Relaxed structures: C6Br3F3

In C6Br3F3, every F atom was replaced by Cl or I. Each began in the structure of C6Br3F3, and the atoms and the lattice relaxed within its symmetry.

C6Br3Cl3 (C2/c), unstable to distortion according to a learned potential, relaxed in rev-vdW-DF2 (Quantum ESPRESSO):
{"group": "C2/c", "cell": {"a": 10.657, "b": 14.671, "c": 7.756, "beta": 125.66}, "sites": [["Br", "4e", 0, 0.2126, 0.75], ["Br", "8f", 0.1991, 0.4014, 0.1644], ["C", "4e", 0, 0.0835, 0.75], ["C", "4e", 0, 0.1079, 0.25], ["C", "8f", 0.1264, 0.0601, 0.2825], ["C", "8f", 0.1271, 0.0357, 0.7847], ["Cl", "4e", 0, 0.2251, 0.25], ["Cl", "8f", 0.2211, 0.3797, 0.6805]]}

C6Br3I3 (C2/c), relaxed in rev-vdW-DF2 (Quantum ESPRESSO):
{"group": "C2/c", "cell": {"a": 8.608, "b": 16.792, "c": 8.139, "beta": 90.61}, "sites": [["Br", "4e", 0, 0.1653, 0.75], ["Br", "8f", 0.203, 0.4335, 0.0866], ["C", "4e", 0, 0.0522, 0.75], ["C", "4e", 0, 0.1154, 0.25], ["C", "8f", 0.1262, 0.0101, 0.8185], ["C", "8f", 0.1272, 0.0736, 0.3175], ["I", "4e", 0, 0.2412, 0.25], ["I", "8f", 0.1812, 0.3636, 0.5843]]}
